Relaxed structures: Nb3Rh

In Nb3Rh, one Rh atom in 8 was replaced by Sn or Sb. All runs used one cell of 32 atoms, in which the atoms and the lattice relaxed.

Sn substituting for Rh in Nb3Rh (Pm-3n), 1 in 8, relaxed in r2SCAN (our DFT code):
{"group": "Im-3", "cell": {"a": 10.333}, "sites": [["Nb", "24g", 0, 0.251, 0.3762], ["Nb", "24g", 0, 0.252, 0.1281], ["Rh", "6b", 0, 0, 0.5], ["Rh", "8c", 0.25, 0.25, 0.25], ["Sn", "2a", 0, 0, 0]]}

Sn substituting for Rh in Nb3Rh (Pm-3n), 1 in 8, relaxed in PBEsol (Quantum ESPRESSO):
{"group": "Im-3", "cell": {"a": 10.249}, "sites": [["Nb", "24g", 0, 0.2509, 0.3759], ["Nb", "24g", 0, 0.2527, 0.128], ["Rh", "6b", 0, 0, 0.5], ["Rh", "8c", 0.25, 0.25, 0.25], ["Sn", "2a", 0, 0, 0]]}

Sn substituting for Rh in Nb3Rh (Pm-3n), 1 in 8, relaxed in LDA (our DFT code):
{"group": "Im-3", "cell": {"a": 10.183}, "sites": [["Nb", "24g", 0, 0.251, 0.3759], ["Nb", "24g", 0, 0.2526, 0.128], ["Rh", "6b", 0, 0, 0.5], ["Rh", "8c", 0.25, 0.25, 0.25], ["Sn", "2a", 0, 0, 0]]}

Sn substituting for Rh in Nb3Rh (Pm-3n), 1 in 8, relaxed in r2SCAN+SOC (our DFT code):
{"group": "Im-3", "cell": {"a": 10.333}, "sites": [["Nb", "24g", 0, 0.2509, 0.3762], ["Nb", "24g", 0, 0.2521, 0.1281], ["Rh", "6b", 0, 0, 0.5], ["Rh", "8c", 0.25, 0.25, 0.25], ["Sn", "2a", 0, 0, 0]]}

Sn substituting for Rh in Nb3Rh (Pm-3n), 1 in 8, relaxed in HSE06 (our DFT code):
{"group": "Im-3", "cell": {"a": 10.286}, "sites": [["Nb", "24g", 0, 0.2507, 0.1284], ["Nb", "24g", 0, 0.251, 0.3766], ["Rh", "6b", 0, 0, 0.5], ["Rh", "8c", 0.25, 0.25, 0.25], ["Sn", "2a", 0, 0, 0]]}

Sn substituting for Rh in Nb3Rh (Pm-3n), 1 in 8, relaxed in HISS (our DFT code):
{"group": "Im-3", "cell": {"a": 10.271}, "sites": [["Nb", "24g", 0, 0.2504, 0.1285], ["Nb", "24g", 0, 0.2508, 0.3768], ["Rh", "6b", 0, 0, 0.5], ["Rh", "8c", 0.25, 0.25, 0.25], ["Sn", "2a", 0, 0, 0]]}

Sb substituting for Rh in Nb3Rh (Pm-3n), 1 in 8, relaxed in r2SCAN (our DFT code):
{"group": "Im-3", "cell": {"a": 10.329}, "sites": [["Nb", "24g", 0, 0.2505, 0.1286], ["Nb", "24g", 0, 0.2512, 0.3767], ["Rh", "6b", 0, 0, 0.5], ["Rh", "8c", 0.25, 0.25, 0.25], ["Sb", "2a", 0, 0, 0]]}

Sb substituting for Rh in Nb3Rh (Pm-3n), 1 in 8, relaxed in PBEsol (Quantum ESPRESSO):
{"group": "Im-3", "cell": {"a": 10.246}, "sites": [["Nb", "24g", 0, 0.2513, 0.3763], ["Nb", "24g", 0, 0.2514, 0.1284], ["Rh", "6b", 0, 0, 0.5], ["Rh", "8c", 0.25, 0.25, 0.25], ["Sb", "2a", 0, 0, 0]]}

Sb substituting for Rh in Nb3Rh (Pm-3n), 1 in 8, relaxed in LDA (our DFT code):
{"group": "Im-3", "cell": {"a": 10.18}, "sites": [["Nb", "24g", 0, 0.2514, 0.1285], ["Nb", "24g", 0, 0.2514, 0.3762], ["Rh", "6b", 0, 0, 0.5], ["Rh", "8c", 0.25, 0.25, 0.25], ["Sb", "2a", 0, 0, 0]]}

Sb substituting for Rh in Nb3Rh (Pm-3n), 1 in 8, relaxed in r2SCAN+SOC (our DFT code):
{"group": "Im-3", "cell": {"a": 10.33}, "sites": [["Nb", "24g", 0, 0.2506, 0.1286], ["Nb", "24g", 0, 0.2512, 0.3766], ["Rh", "6b", 0, 0, 0.5], ["Rh", "8c", 0.25, 0.25, 0.25], ["Sb", "2a", 0, 0, 0]]}

Sb substituting for Rh in Nb3Rh (Pm-3n), 1 in 8, relaxed in HSE06 (our DFT code):
{"group": "Im-3", "cell": {"a": 10.282}, "sites": [["Nb", "24g", 0, 0.2486, 0.1289], ["Nb", "24g", 0, 0.251, 0.3771], ["Rh", "6b", 0, 0, 0.5], ["Rh", "8c", 0.25, 0.25, 0.25], ["Sb", "2a", 0, 0, 0]]}

Sb substituting for Rh in Nb3Rh (Pm-3n), 1 in 8, relaxed in HISS (our DFT code):
{"group": "Im-3", "cell": {"a": 10.267}, "sites": [["Nb", "24g", 0, 0.2479, 0.1291], ["Nb", "24g", 0, 0.2507, 0.3774], ["Rh", "6b", 0, 0, 0.5], ["Rh", "8c", 0.25, 0.25, 0.25], ["Sb", "2a", 0, 0, 0]]}
